Trigonal VMn3Al2 from first principles

The starting structure is that of MoAl5 (R-3c), with the Al on one of its sites replaced by Mn, and Mo replaced by V.

Method
VASP relaxed the atoms and the lattice in PBE, with PBE PAW potentials (Al, V_pv, Mn_pv), a 520 eV cutoff, Gaussian smearing of 0.1 eV and 7×7×7 k-points along the computed cell's own vectors. The spins are collinear and spin–orbit coupling is left out, so no moment has an orbital part. An atom's moment is the part within a sphere round it, so the atoms' moments needn't add up to the cell's. In a test, such moments on V to Ni lay typically 0.2 to 0.4 μB from measured ordered moments. In a test, a search of spin orders like the one below ended with antiparallel spins for three in four known antiferromagnets, and with parallel ones for seven in eight ferromagnets.

Computing times, on virtual CPUs of a shared server
Method | k-points | Work | Runs | Total CPU time
PBE (VASP) | 7×7×7 | 1 cell of 12 atoms, relaxed | 6 | 7.7 h
A total includes any relaxation, mostly from another method's geometry, and further runs for band edges, spin states, other properties or references, whose cells and meshes can differ.

The PBE formation energy is against the pure elements, each relaxed by the same method, and has no fitted corrections. In a test on known compounds, such values lay typically 0.05 eV per atom from measured enthalpies, and over 0.18 in one case of ten. It doesn't show whether the crystal is stable against other compounds.

Structure
The crystal is trigonal, R-3c (No. 167, hexagonal axes), with a = 4.633 Å, c = 24.812 Å. These and the sites are of the conventional cell, and the computed one has 12 atoms.

Element | Site | Position | Spin moment in PBE (μB)
Al | 12c | 0, 0, 0.1659 | −0.03
V | 6b | 0, 0, 0 | −0.92
Mn | 18e | 0, 0.3313, 1/4 | 1.67

Results
Net spin moment of the 12-atom cell: PBE gives 7.83 μB
Formation energy: PBE gives −0.050 eV/atom
Volume: PBE gives 12.81 Å³ per atom

In PBE the state given has antiparallel spins that don't cancel, and no gap or one of under 0.1 eV. Its spins started with sizes of 2.5 μB on V and 4 μB on Mn. The crystal was first relaxed from a start with parallel spins, and two other patterns of signs were then tried at that geometry. The first state is the one given. The nearest other had antiparallel spins that cancel, and lay 5 meV per atom of Mn or V above it. So small a difference leaves the true order open. The relaxation kept the symmetry of the atoms and their starting spins. Any distortions of under 0.02 Å were then averaged out.